Computed properties of Li3Cu3PAs (P3m1)

The starting structure is that of Li3P (P6_3/mmc), with half of the Li replaced by Cu and half of the P replaced by As in one ordered arrangement.

Method
PBEsol: plane-wave DFT, gave the structure
PET-OMat-S: machine-learned potential, relaxed for itself

Computing times, on virtual CPUs of a shared Intel Xeon (Granite Rapids) server
Method | k-points | One run
PBEsol | 12×12×6 | 2.3 min on 1 CPU
r2SCAN | 12×12×6 | 3.5 min on 1 CPU
PET-OMat-S | n/a | under 1 s on 1 CPU
One run is the wall time to compute the 8-atom cell from scratch, at fixed geometry with those k-points, plus any analysis of its bands, orbitals and charges, which differs between methods.

A machine-learned potential finds that this structure, once disturbed, distorts and gains at least 9 meV per atom. The density of states is a broadened average over interpolated bands, and can be 20% or more from the value at the Fermi level itself. The formation energy's elemental references include orthorhombic P.

Structure
The crystal is trigonal (P3m1). Its primitive cell in JSON:
{"lattice_angstrom": [[3.5217, 0.0, -2.0333], [-3.5217, 0.0, -2.0333], [0.0, 7.4573, 0.0]], "species": ["Li", "Li", "Li", "P", "Cu", "Cu", "Cu", "As"], "fractional": [[0.0, 0.0, 0.3284], [0.6667, 0.3333, 0.0886], [0.3333, 0.6667, 0.8983], [0.6667, 0.3333, 0.7365], [0.0, 0.0, 0.713], [0.3333, 0.6667, 0.5639], [0.6667, 0.3333, 0.4284], [0.3333, 0.6667, 0.243]]}

Stability
At 0 K, PET-OMat-S finds it unstable against strain.

Properties
Property | PBEsol | PET-OMat-S
Formation energy (eV/atom) | −0.365 | −0.363
Volume per atom (Å³) | 13.35 | 13.82
Density of states at E_F (states/eV per atom) | 0.07 | n/a

It has no band gap in PBEsol, and the states at the Fermi level are mainly P p and Cu d.